Relaxed structures: K3RbNa4Te4

In K3RbNa4Te4, every Te atom was replaced by S or Se. Each began in the structure of K3RbNa4Te4, and the atoms and the lattice relaxed within its symmetry.

K3RbNa4S4 (P-43m), unstable to distortion according to a learned potential, relaxed in PBEsol (GPAW):
{"group": "P-43m", "cell": {"a": 7.028}, "sites": [["K", "3d", 0, 0, 0.5], ["Na", "1a", 0, 0, 0], ["Na", "3c", 0, 0.5, 0.5], ["Rb", "1b", 0.5, 0.5, 0.5], ["S", "4e", 0.2453, 0.2453, 0.7547]]}

K3RbNa4Se4 (P-43m), held on the lattice of K3RbNa4Te4, relaxed in PBEsol (GPAW):
{"group": "P-43m", "cell": {"a": 7.76}, "sites": [["K", "3d", 0, 0, 0.5], ["Na", "1a", 0, 0, 0], ["Na", "3c", 0, 0.5, 0.5], ["Rb", "1b", 0.5, 0.5, 0.5], ["Se", "4e", 0.2462, 0.2462, 0.7538]]}
